Relaxed structures: Ba3Si4

Biaxial strain was applied to Ba3Si4 in the (110) plane. Positive strain is tensile. The atoms and the rest of the lattice relaxed, so that the only stress is the imposed one.

Ba3Si4 (P42/mnm), -0.75% biaxial strain in the (110) plane, relaxed in PBEsol (Quantum ESPRESSO):
{"group": "Cmmm", "cell": {"a": 11.791, "b": 11.956, "c": 11.715}, "sites": [["Ba", "4h", 0.1657, 0, 0.5], ["Ba", "4i", 0, 0.336, 0], ["Ba", "4k", 0, 0, 0.1687], ["Ba", "4l", 0, 0.5, 0.3332], ["Ba", "8m", 0.25, 0.25, 0.2485], ["Si", "8n", 0, 0.1987, 0.3555], ["Si", "8o", 0.1988, 0.5, 0.1462], ["Si", "8p", 0.2005, 0.1017, 0], ["Si", "8q", 0.1036, 0.2995, 0.5]]}

Ba3Si4 (P42/mnm), +0.75% biaxial strain in the (110) plane, relaxed in PBEsol (Quantum ESPRESSO):
{"group": "Cmmm", "cell": {"a": 11.809, "b": 11.969, "c": 11.892}, "sites": [["Ba", "4g", 0.1651, 0.5, 0], ["Ba", "4j", 0, 0.1635, 0.5], ["Ba", "4k", 0, 0, 0.1671], ["Ba", "4l", 0, 0.5, 0.3312], ["Ba", "8m", 0.25, 0.25, 0.2512], ["Si", "8n", 0, 0.3014, 0.1431], ["Si", "8o", 0.1985, 0, 0.3555], ["Si", "8p", 0.1033, 0.2003, 0], ["Si", "8q", 0.2003, 0.3985, 0.5]]}

Ba3Si4 (P42/mnm), +1.5% biaxial strain in the (110) plane, relaxed in PBEsol (Quantum ESPRESSO):
{"group": "Cmmm", "cell": {"a": 11.74, "b": 12.058, "c": 11.981}, "sites": [["Ba", "4g", 0.1654, 0.5, 0], ["Ba", "4j", 0, 0.1624, 0.5], ["Ba", "4k", 0, 0, 0.1663], ["Ba", "4l", 0, 0.5, 0.3303], ["Ba", "8m", 0.25, 0.25, 0.2524], ["Si", "8n", 0, 0.3013, 0.1417], ["Si", "8o", 0.1984, 0, 0.3558], ["Si", "8p", 0.1041, 0.2003, 0], ["Si", "8q", 0.2003, 0.3993, 0.5]]}

Ba3Si4 (P42/mnm), +1.5% biaxial strain in the (110) plane, relaxed in r2SCAN (VASP):
{"group": "Cmmm", "cell": {"a": 12.015, "b": 12.316, "c": 12.082}, "sites": [["Ba", "4g", 0.1635, 0.5, 0], ["Ba", "4j", 0, 0.1612, 0.5], ["Ba", "4k", 0, 0, 0.1676], ["Ba", "4l", 0, 0.5, 0.3295], ["Ba", "8m", 0.25, 0.25, 0.2518], ["Si", "8n", 0, 0.2989, 0.1432], ["Si", "8o", 0.1999, 0, 0.3555], ["Si", "8p", 0.0996, 0.2012, 0], ["Si", "8q", 0.2011, 0.4032, 0.5]]}

Ba3Si4 (P42/mnm), +1.5% biaxial strain in the (110) plane, other dimensions held, relaxed in PBEsol (Quantum ESPRESSO):
{"group": "Cmmm", "cell": {"a": 11.88, "b": 12.058, "c": 11.981}, "sites": [["Ba", "4g", 0.1647, 0.5, 0], ["Ba", "4j", 0, 0.1626, 0.5], ["Ba", "4k", 0, 0, 0.1671], ["Ba", "4l", 0, 0.5, 0.3311], ["Ba", "8m", 0.25, 0.25, 0.2514], ["Si", "8n", 0, 0.3014, 0.1423], ["Si", "8o", 0.1987, 0, 0.3559], ["Si", "8p", 0.1026, 0.2003, 0], ["Si", "8q", 0.2004, 0.3994, 0.5]]}
